Relaxed structures: Co3Ni2Si10

Films of Co3Ni2Si10 were cut with (001) or (100) faces. Each has the bulk's composition, and bare surfaces. Indices refer to the conventional cell of the ordered crystal (C2/m). On the cubic axes of the simpler crystal in which Co and Ni aren't told apart, (001) is of the type {311} and (100) is of the type {211}. The in-plane lattice was held at the bulk's, and all atoms relaxed.

Co3Ni2Si10 (C2/m), relaxed in PBE (GPAW):
{"group": "C2/m", "cell": {"a": 12.642, "b": 3.808, "c": 9.324, "beta": 119.46}, "sites": [["Co", "2c", 0, 0, 0.5], ["Co", "4i", 0.1, 0.5, 0.9016], ["Ni", "4i", 0.2007, 0, 0.302], ["Si", "4i", 0.0025, 0, 0.7518], ["Si", "4i", 0.0977, 0.5, 0.6509], ["Si", "4i", 0.0986, 0.5, 0.1484], ["Si", "4i", 0.1973, 0, 0.55], ["Si", "4i", 0.2008, 0, 0.0487]]}

The (001) surface of Co3Ni2Si10 (C2/m), 8.1 Å film, relaxed in PBE (GPAW):
15
Lattice="6.6016 -0.0002 0 -1.0981 3.6461 0 0 0 20.3155" pbc="T T F"
Si 2.323 0.7 6.573
Co 4.53 1.364 6.948
Si 0.163 2.037 7.139
Si 4.431 3.323 8.097
Ni 1.173 0.353 8.583
Si 3.405 1.026 8.891
Si 1.131 2.329 9.785
Co 3.308 2.985 10.158
Si 5.486 3.64 10.53
Si 4.31 1.298 11.425
Ni -0.06 1.97 11.732
Si 2.186 2.647 12.219
Si 0.95 0.286 13.177
Co 3.185 0.959 13.368
Si 5.392 1.624 13.743

The (100) surface of Co3Ni2Si10 (C2/m), 11.0 Å film, relaxed in PBE (GPAW):
30
Lattice="3.8078 0 0 0 9.3239 0 0 0 22.9029" pbc="T T F"
Si 1.904 2.341 6.559
Ni 1.904 4.647 6.559
Si 1.904 6.971 6.648
Si 0 0.835 7.477
Si 0 5.458 7.581
Co 0 7.822 7.587
Si 1.904 8.597 8.645
Si 1.904 3.882 8.718
Co 1.904 1.572 8.753
Si 0 6.998 9.726
Si 0 2.342 9.805
Co 0 4.689 9.796
Si 1.904 0.795 10.895
Si 1.904 5.423 10.916
Ni 1.904 7.776 10.86
Ni 0 1.547 12.043
Si 0 3.899 11.987
Si 0 8.527 12.008
Co 1.904 4.633 13.107
Si 1.904 6.981 13.098
Si 1.904 2.324 13.177
Si 0 5.44 14.185
Co 0 7.75 14.15
Si 0 0.725 14.257
Co 1.904 1.501 15.316
Si 1.904 3.865 15.322
Si 1.904 8.488 15.425
Si 0 2.351 16.255
Ni 0 4.676 16.344
Si 0 6.982 16.344
